ZnTaNbO6 (P42nm)

This crystal was derived from MgTaNbO6 (P42nm; itself made from MgTa2O6 by substitution) by replacing Mg by Zn.

How was it computed?
VASP relaxed the cell in PBEsol, with PBE PAW potentials (O, Zn, Nb_sv, Ta_pv), a 520 eV cutoff, Gaussian smearing of 0.02 eV. That geometry also served for SCAN (VASP). A copy was also relaxed with the machine-learned potential PET-OMat-S.

Computing times, on virtual CPUs of a shared server
Method | k-points | One run
PBEsol (VASP) | 5×5×3 | 5.5 min on 1 CPU
SCAN (VASP) | 5×5×3 | 5.9 min on 2 CPUs
PET-OMat-S | n/a | under 1 s on 1 CPU
One run is the wall time to compute the 18-atom cell from scratch, at fixed geometry with those k-points, plus any analysis of its bands, orbitals and charges, which differs between methods.

What does the calculation predict?
Band gap (eV): PBEsol gives 2.50, SCAN gives 2.97
Formation energy (eV/atom): PBEsol gives −2.542
Volume per atom (Å³): PBEsol gives 11.44, PET-OMat-S gives 11.95
Harmonic-mean electron mass (m_e): PBEsol gives 1.041
Harmonic-mean hole mass (m_e): PBEsol gives 1.87

In PBEsol the gap is direct; the valence edge is mainly O p.

What is known of its stability?
At 0 K, PET-OMat-S finds it unstable, with imaginary vibration at the zone centre (down to 52i cm⁻¹).

Where are the atoms?
The crystal is tetragonal (P42nm). Its primitive cell in extended XYZ format, in Å:
18
Lattice="4.7431 0 0 0 4.7431 0 0 0 9.1499" pbc="T T T"
O 1.402 1.402 6.194
O 3.341 3.341 6.194
O 1.4 1.4 2.959
O 3.774 0.969 1.619
O 0.969 3.774 1.619
O 0.972 3.772 7.534
O 3.271 3.271 9.149
O 3.843 0.9 4.574
O 0.9 3.843 4.574
O 1.472 1.472 9.149
O 3.343 3.343 2.959
O 3.772 0.972 7.534
Zn 0 0 9.149
Zn 2.372 2.372 4.574
Nb 2.372 2.372 7.611
Nb 0 0 3.037
Ta 2.372 2.372 1.535
Ta 0 0 6.11

Ta has 6 O at 1.98 to 1.99 Å; Nb has 6 O at 1.97 to 2.00 Å; Zn has 6 O at 2.08 to 2.12 Å.